Relaxed structures: Mg4ZrZn5

Films of Mg4ZrZn5 with (110) faces were cut to different thicknesses. Each has the bulk's composition, and bare surfaces. The in-plane lattice was held at the bulk's, and all atoms relaxed.

Mg4ZrZn5 (P4/mmm), relaxed in PBEsol:
{"group": "P4/mmm", "cell": {"a": 3.207, "c": 16.735}, "sites": [["Mg", "2g", 0, 0, 0.2036], ["Mg", "2g", 0, 0, 0.4013], ["Zn", "1d", 0.5, 0.5, 0.5], ["Zn", "2h", 0.5, 0.5, 0.1057], ["Zn", "2h", 0.5, 0.5, 0.3021], ["Zr", "1a", 0, 0, 0]]}

The (110) surface of Mg4ZrZn5 (P4/mmm), 4.5 Å film, relaxed in r2SCAN:
20
Lattice="16.7535 0 0 0 4.5611 0 0 0 15.27" pbc="T T F"
Mg 3.316 2.281 5.945
Mg 13.437 2.281 5.945
Mg 6.533 2.281 6.402
Mg 10.22 2.281 6.402
Zr 0 2.281 6.596
Zn 1.928 0 6.672
Zn 14.825 0 6.672
Zn 4.697 0 6.765
Zn 12.057 0 6.765
Zn 8.377 0 6.872
Zn 8.377 2.281 8.398
Zn 4.697 2.281 8.505
Zn 12.057 2.281 8.505
Zn 1.928 2.281 8.598
Zn 14.825 2.281 8.598
Zr 0 0 8.674
Mg 6.533 0 8.868
Mg 10.22 0 8.868
Mg 3.316 0 9.325
Mg 13.437 0 9.325

The (110) surface of Mg4ZrZn5 (P4/mmm), 4.5 Å film, relaxed in PBEsol:
20
Lattice="16.7313 0 0 0 4.5355 0 0 0 15.27" pbc="T T F"
Mg 3.278 2.268 5.923
Mg 13.453 2.268 5.923
Mg 6.51 2.268 6.395
Mg 10.222 2.268 6.395
Zr 0 2.268 6.608
Zn 1.902 0 6.673
Zn 14.829 0 6.673
Zn 4.655 0 6.79
Zn 12.076 0 6.79
Zn 8.366 0 6.886
Zn 8.366 2.268 8.384
Zn 4.655 2.268 8.48
Zn 12.076 2.268 8.48
Zn 1.902 2.268 8.597
Zn 14.829 2.268 8.597
Zr 0 0 8.662
Mg 6.51 0 8.875
Mg 10.222 0 8.875
Mg 3.278 0 9.347
Mg 13.453 0 9.347

The (110) surface of Mg4ZrZn5 (P4/mmm), 6.8 Å film, relaxed in r2SCAN:
30
Lattice="16.7535 0 0 0 4.5611 0 0 0 17.54" pbc="T T F"
Mg 3.377 2.281 6.298
Mg 13.377 2.281 6.298
Mg 6.72 2.281 6.407
Mg 10.033 2.281 6.407
Zn 1.767 0 6.485
Zn 5.051 0 6.49
Zn 8.377 0 6.507
Zn 11.702 0 6.49
Zn 14.986 0 6.485
Zr 0 2.281 6.668
Zr 0 0 8.77
Mg 3.444 0 8.77
Mg 6.722 0 8.77
Mg 10.032 0 8.77
Mg 13.31 0 8.77
Zn 1.924 2.281 8.77
Zn 5.005 2.281 8.77
Zn 8.377 2.281 8.77
Zn 11.749 2.281 8.77
Zn 14.83 2.281 8.77
Zr 0 2.281 10.872
Zn 8.377 0 11.033
Zn 1.767 0 11.055
Zn 5.051 0 11.05
Zn 11.702 0 11.05
Zn 14.986 0 11.055
Mg 6.72 2.281 11.133
Mg 10.033 2.281 11.133
Mg 3.377 2.281 11.242
Mg 13.377 2.281 11.242

The (110) surface of Mg4ZrZn5 (P4/mmm), 6.8 Å film, relaxed in PBEsol:
30
Lattice="16.7313 0 0 0 4.5355 0 0 0 17.54" pbc="T T F"
Mg 3.344 2.268 6.29
Mg 13.387 2.268 6.29
Mg 6.703 2.268 6.408
Mg 10.028 2.268 6.408
Zn 1.735 0 6.495
Zn 5.025 0 6.505
Zn 8.366 0 6.532
Zn 11.707 0 6.505
Zn 14.996 0 6.495
Zr 0 2.268 6.7
Zr 0 0 8.77
Mg 3.418 0 8.77
Mg 6.7 0 8.77
Mg 10.031 0 8.77
Mg 13.314 0 8.77
Zn 1.907 2.268 8.77
Zn 4.983 2.268 8.77
Zn 8.366 2.268 8.77
Zn 11.749 2.268 8.77
Zn 14.824 2.268 8.77
Zr 0 2.268 10.84
Zn 1.735 0 11.045
Zn 5.025 0 11.035
Zn 8.366 0 11.008
Zn 11.707 0 11.035
Zn 14.996 0 11.045
Mg 6.703 2.268 11.132
Mg 10.028 2.268 11.132
Mg 3.344 2.268 11.25
Mg 13.387 2.268 11.25

The (110) surface of Mg4ZrZn5 (P4/mmm), 9.1 Å film, relaxed in r2SCAN:
40
Lattice="16.7535 0 0 0 4.5611 0 0 0 19.81" pbc="T T F"
Mg 6.747 2.281 6.132
Mg 10.007 2.281 6.132
Mg 3.385 2.281 6.228
Mg 13.368 2.281 6.228
Zn 1.797 0 6.611
Zn 5.143 0 6.58
Zn 8.377 0 6.589
Zn 11.611 0 6.58
Zn 14.956 0 6.611
Zr 0 2.281 6.698
Zn 5.144 2.281 8.438
Zn 8.377 2.281 8.438
Zn 11.61 2.281 8.438
Zn 1.902 2.281 8.718
Zn 14.851 2.281 8.718
Zr 0 0 8.84
Mg 3.555 0 8.853
Mg 6.777 0 8.887
Mg 9.977 0 8.887
Mg 13.199 0 8.853
Mg 6.777 2.281 10.923
Mg 9.977 2.281 10.923
Zr 0 2.281 10.97
Mg 3.555 2.281 10.957
Mg 13.199 2.281 10.957
Zn 1.902 0 11.092
Zn 14.851 0 11.092
Zn 5.144 0 11.372
Zn 8.377 0 11.372
Zn 11.61 0 11.372
Zr 0 0 13.112
Zn 1.797 2.281 13.199
Zn 5.143 2.281 13.23
Zn 8.377 2.281 13.221
Zn 11.611 2.281 13.23
Zn 14.956 2.281 13.199
Mg 3.385 0 13.582
Mg 13.368 0 13.582
Mg 6.747 0 13.678
Mg 10.007 0 13.678

The (110) surface of Mg4ZrZn5 (P4/mmm), 9.1 Å film, relaxed in PBEsol:
40
Lattice="16.7313 0 0 0 4.5355 0 0 0 19.81" pbc="T T F"
Mg 6.732 2.268 6.115
Mg 9.999 2.268 6.115
Mg 3.348 2.268 6.24
Mg 13.383 2.268 6.24
Zn 1.75 0 6.625
Zn 5.136 0 6.6
Zn 8.366 0 6.615
Zn 11.595 0 6.6
Zn 14.981 0 6.625
Zr 0 2.268 6.739
Zn 5.132 2.268 8.426
Zn 8.366 2.268 8.424
Zn 11.599 2.268 8.426
Zn 1.886 2.268 8.746
Zn 14.845 2.268 8.746
Mg 3.537 0 8.849
Mg 13.194 0 8.849
Zr 0 0 8.856
Mg 6.761 0 8.899
Mg 9.97 0 8.899
Mg 6.761 2.268 10.911
Mg 9.97 2.268 10.911
Zr 0 2.268 10.954
Mg 3.537 2.268 10.961
Mg 13.194 2.268 10.961
Zn 1.886 0 11.064
Zn 14.845 0 11.064
Zn 5.132 0 11.384
Zn 8.366 0 11.386
Zn 11.599 0 11.384
Zr 0 0 13.071
Zn 1.75 2.268 13.185
Zn 5.136 2.268 13.21
Zn 8.366 2.268 13.195
Zn 11.595 2.268 13.21
Zn 14.981 2.268 13.185
Mg 3.348 0 13.57
Mg 13.383 0 13.57
Mg 6.732 0 13.695
Mg 9.999 0 13.695
